Relaxed structures: LaRu3Pb2

In LaRu3Pb2, every Ru atom was replaced by Ni or Os. Each began in the structure of LaRu3Pb2, and the atoms and the lattice relaxed within its symmetry.

LaRu3Pb2 (P6/mmm), spin-polarized, unstable to distortion according to a learned potential, relaxed in PBE (VASP):
{"group": "P6/mmm", "cell": {"a": 5.886, "c": 4.297}, "sites": [["La", "1a", 0, 0, 0], ["Pb", "2c", "1/3", "2/3", 0], ["Ru", "3g", 0, 0.5, 0.5]]}

LaNi3Pb2 (P6/mmm), held on the lattice of LaRu3Pb2, spin-polarized, relaxed in PBE (VASP):
{"group": "P6/mmm", "cell": {"a": 5.886, "c": 4.297}, "sites": [["La", "1a", 0, 0, 0], ["Ni", "3g", 0, 0.5, 0.5], ["Pb", "2c", "1/3", "2/3", 0]]}
